Mn3Co2 (C2/c)

The starting structure is a calculated one from the Alexandria database (agm003288151).

Our DFT code relaxed the cell in PBEsol, with our DFT code's soft PAW datasets, plane waves to 420 eV, Gaussian smearing of 0.1 eV. That geometry also served for the hybrid HSE06 (our DFT code). A copy was also relaxed with the machine-learned potential PET-OMat-S and r2SCAN (our DFT code).

Computing times, on virtual CPUs of a shared AMD EPYC server
Method | k-points | One run
PBEsol (our DFT code) | 9×9×6 | 82 s on 1 CPU
r2SCAN (our DFT code) | 9×9×6 | 87 s on 1 CPU
r2SCAN (VASP) | 9×9×6 | not given
HSE06 (our DFT code) | 9×9×6 | 1.9 min on 8 CPUs
PET-OMat-S | n/a | under 1 s on 1 CPU
PBEsol+DMFT (w2dynamics) | 10×10×6 | not given
One run is the wall time to compute the 10-atom cell from scratch, at fixed geometry with those k-points, plus any analysis of its bands, orbitals and charges, which differs between methods. DMFT's k-points and times are for primitive cells, which can have fewer atoms, and one run covers its bands and all the iterations of its loop.

The properties listed below are for a state with no moment on Co or Mn. The formation energy's elemental references include antiferromagnetic fcc Mn. HSE06 tends to make a metal's bands too wide and its moments too large, so a GGA is often nearer to measurement. The density of states is a broadened average over interpolated bands, and can be 20% or more from the value at the Fermi level itself.

Formation energy (eV/atom): PBEsol gives −0.047, PET-OMat-S gives −0.023, r2SCAN gives 0.400
Volume per atom (Å³): PBEsol gives 10.08, PET-OMat-S gives 10.52, r2SCAN gives 10.15
Bulk modulus (GPa): PBEsol gives 309, PET-OMat-S gives 142, r2SCAN gives 307
Density of states at E_F (states/eV per atom): PBEsol gives 1.35, HSE06 gives 0.85, r2SCAN gives 1.29
Shear modulus (GPa): PBEsol gives 167, PET-OMat-S gives 123, r2SCAN gives 156
Debye temperature from elasticity (K): PBEsol gives 650, PET-OMat-S gives 555, r2SCAN gives 629
Highest phonon at Γ (cm⁻¹): PBEsol gives 319, PET-OMat-S gives 293, r2SCAN gives 318

It has no band gap in PBEsol, and the states at the Fermi level are mainly Mn d and Co d. It has none in HSE06 either. The force field MEAM disagrees on the shear modulus, giving 49 GPa. Dynamical mean-field theory (PBEsol+DMFT in w2dynamics; U = 7.3 eV and J = 0.88 eV on Co d; U = 6 eV and J = 0.76 eV on Mn d) describes the paramagnet at 600 K. Such results depend on U and J. The paramagnet is a Fermi liquid. It has a mass enhancement of 1.6 and no large unscreened d moment.

At 0 K, PBEsol finds no imaginary vibration at the zone centre.

The crystal is monoclinic, C2/c (No. 15), with a = 8.135 Å, b = 4.250 Å, c = 6.252 Å, β = 111.2°. Its sites are Mn 4e (0, 0.163, 1/4), 8f (0.302, 0.333, 0.347); Co 8f (0.400, 0.165, 0.050).